Monoclinic CsMgInAs2 from first principles

The starting structure is a calculated one from the Alexandria database (agm005007239).

Method
We optimised the atoms and lattice with plane-wave r2SCAN in our DFT code, keeping the symmetry. We then ran the hybrid HSE06 (VASP) on the result. For comparison we relaxed it with PBEsol (our DFT code) and the machine-learned potential PET-MAD-S 1.6.

Computing times, on virtual CPUs of a shared AMD EPYC server
Method | k-points | One run
r2SCAN (our DFT code) | 6×6×3 | 92 s on 1 CPU
r2SCAN (VASP) | 6×6×3 | not given
PBEsol (our DFT code) | 6×6×3 | 53 s on 1 CPU
MS0 (VASP) | 6×6×3 | not given
revTPSS (VASP) | 6×6×3 | not given
N12-SX (VASP) | 4×4×2 | not given
HSE06 (VASP) | 4×4×2 | not given
HSE06 (our DFT code) | 4×4×2 | 45 s on 2 CPUs
PET-MAD-S 1.6 | n/a | under 1 s on 1 CPU
One run is the wall time to compute the 10-atom cell from scratch, at fixed geometry with those k-points, plus any analysis of its bands, orbitals and charges, which differs between methods.

Structure
The crystal is monoclinic (C2/m). Its primitive cell in extended XYZ format, in Å:
10
Lattice="7.0791 -2.2198 -0.0087 7.0791 2.2198 -0.0087 -1.4989 0 10.3773" pbc="T T T"
Mg 1.725 0 5.863
Mg 10.935 0 4.497
As 0.537 0 8.257
As 12.122 0 2.102
As 4.406 0 5.811
As 8.253 0 4.549
In 5.865 0 3.372
In 6.794 0 6.988
Cs 1.898 0 1.602
Cs 10.761 0 8.758

Properties
Band gap (eV): r2SCAN gives 1.07, HSE06 gives 1.35, PBEsol gives 0.69
Formation energy (eV/atom): r2SCAN gives −0.677, PBEsol gives −0.495, PET-MAD-S 1.6 gives −0.675
Volume per atom (Å³): r2SCAN gives 32.61, PBEsol gives 31.74, PET-MAD-S 1.6 gives 32.32
Bulk modulus (GPa): PET-MAD-S 1.6 gives 24
Harmonic-mean electron mass (m_e): r2SCAN gives 0.176, PBEsol gives 0.146
Highest TO phonon at Γ (cm⁻¹): PBEsol gives 290, PET-MAD-S 1.6 gives 293

In r2SCAN the gap is nearly direct; the valence edge is mainly As p.

Stability
At 0 K, PBEsol finds almost no stiffness against one strain.